Relaxed structures: Sc3CoIn

In Sc3CoIn, every In atom was replaced by Al, Ga or Cd. Each began in the structure of Sc3CoIn, and the atoms and the lattice relaxed within its symmetry.

Sc3CoAl (P63/mmc), relaxed in PBEsol (VASP):
{"group": "P6_3/mmc", "cell": {"a": 6.753, "c": 4.934}, "sites": [["Al", "2d", "1/3", "2/3", 0.75], ["Co", "2a", 0, 0, 0], ["Sc", "6h", 0.1816, 0.3632, 0.25]]}

Sc3CoGa (P63/mmc), relaxed in PBEsol (VASP):
{"group": "P6_3/mmc", "cell": {"a": 6.775, "c": 4.797}, "sites": [["Co", "2a", 0, 0, 0], ["Ga", "2d", "1/3", "2/3", 0.75], ["Sc", "6h", 0.1832, 0.3665, 0.25]]}

Sc3CoCd (P63/mmc), relaxed in PBEsol (VASP):
{"group": "P6_3/mmc", "cell": {"a": 6.795, "c": 5.076}, "sites": [["Cd", "2d", "1/3", "2/3", 0.75], ["Co", "2a", 0, 0, 0], ["Sc", "6h", 0.1785, 0.357, 0.25]]}

Sc3CoAl (P63/mmc), held on the lattice of Sc3CoIn, relaxed in r2SCAN (VASP):
{"group": "P6_3/mmc", "cell": {"a": 6.898, "c": 5.094}, "sites": [["Al", "2d", "1/3", "2/3", 0.75], ["Co", "2a", 0, 0, 0], ["Sc", "6h", 0.1793, 0.3586, 0.25]]}

Sc3CoAl (P63/mmc), held on the lattice of Sc3CoIn, relaxed in PBEsol (VASP):
{"group": "P6_3/mmc", "cell": {"a": 6.82, "c": 5.049}, "sites": [["Al", "2d", "1/3", "2/3", 0.75], ["Co", "2a", 0, 0, 0], ["Sc", "6h", 0.1798, 0.3596, 0.25]]}
